TaV4Mo (F-43m)

The starting structure is that of TaV2 (Fd-3m), with 1/2 of the Ta replaced by Mo in one ordered arrangement.

The geometry is from PBEsol (VASP, 500 eV cutoff) under symmetry constraints. Single-point runs followed with r2SCAN (GPAW). Values from the machine-learned potential PET-OMAD-S follow a separate relaxation.

Computing times, on virtual CPUs of a shared server
Method | k-points | One run
PBEsol (VASP) | 9×9×9 | not given
r2SCAN (GPAW) | 9×9×9 | 3.6 min on 6 CPUs
PET-OMAD-S | n/a | under 1 s on 1 CPU
One run is the wall time to compute the 6-atom cell from scratch, at fixed geometry with those k-points, plus any analysis of its bands, orbitals and charges, which differs between methods.

The density of states is a broadened average over interpolated bands, and can be 20% or more from the value at the Fermi level itself. The orbitals' densities at the program's own Fermi level add up to more than the PBEsol density of states. Two such values in three are over 10% too low, and some by half.

The crystal is cubic (F-43m). Its primitive cell in fractional coordinates:
a, b, c = 4.945, 4.945, 4.945 Å; α, β, γ = 60°, 60°, 60°
V 0.625 0.125 0.625
V 0.625 0.625 0.625
V 0.125 0.625 0.625
V 0.625 0.625 0.125
Mo 0 0 0
Ta 0.25 0.25 0.25

Property | PBEsol | PET-OMAD-S | r2SCAN
Formation energy (eV/atom) | −0.088 | −0.061 | n/a
Volume per atom (Å³) | 14.25 | 14.18 | n/a
Bulk modulus (GPa) | n/a | 194 | n/a
Density of states at E_F (states/eV per atom) | 0.46 | n/a | 0.36

It has no band gap in PBEsol, and the states at the Fermi level are mainly V d.

At 0 K, PET-OMAD-S finds no imaginary vibration in a supercell of 48 atoms.